Computed properties of Fe2PdNi (P3m1)

The starting structure is that of Ni (P6_3/mmc), with 1/2 of the Ni replaced by Fe and 1/4 of the Ni replaced by Pd in one ordered arrangement.

VASP relaxed the cell in PBEsol, with PBE PAW potentials (Fe, Ni, Pd), a 450 eV cutoff, Gaussian smearing of 0.1 eV. A copy was also relaxed with the machine-learned potential PET-OMat-S.

Computing times, on virtual CPUs of a shared AMD EPYC server
Method | k-points | One run
PBEsol (VASP) | 16×16×4 | 3.7 min on 1 CPU
PET-OMat-S | n/a | under 1 s on 1 CPU
One run is the wall time to compute the 4-atom cell from scratch, at fixed geometry with those k-points, plus any analysis of its bands, orbitals and charges, which differs between methods.

A machine-learned potential finds that this structure, once disturbed, distorts and gains at least 36 meV per atom. The Fermi velocity is from interpolated bands, which at times puts it 10 to 20% too low. The density of states is a broadened average over interpolated bands, and can be 20% or more from the value at the Fermi level itself. Bulk Fe2PdNi was computed with parallel spins. At its relaxed geometry under PBEsol, the lower of two antiparallel starts ends within 15 meV per magnetic atom, so the true order is left open.

The crystal is trigonal (P3m1). Its primitive cell in JSON:
{"lattice_angstrom": [[2.5831, 0.0, 0.0], [-1.2916, 2.237, 0.0], [0.0, 0.0, 8.3876]], "species": ["Fe", "Fe", "Ni", "Pd"], "fractional": [[0.3333, 0.6667, 0.631], [0.6667, 0.3333, 0.8827], [0.3333, 0.6667, 0.1129], [0.6667, 0.3333, 0.3734]]}

Formation energy (eV/atom): PBEsol gives 0.091, PET-OMat-S gives 0.064
Spin moment per atom (μB): PBEsol gives 1.56
Volume per atom (Å³): PBEsol gives 12.12, PET-OMat-S gives 12.62
Density of states at E_F (states/eV per atom): PBEsol gives 0.97
Mean Fermi velocity (10⁵ m/s): PBEsol gives 2.9

It has no band gap in PBEsol, and the states at the Fermi level are mainly Fe d and Ni d.

At 0 K, PET-OMat-S finds it unstable, with imaginary vibration at the zone centre (down to 71i cm⁻¹). In PBEsol it is unstable against its elements.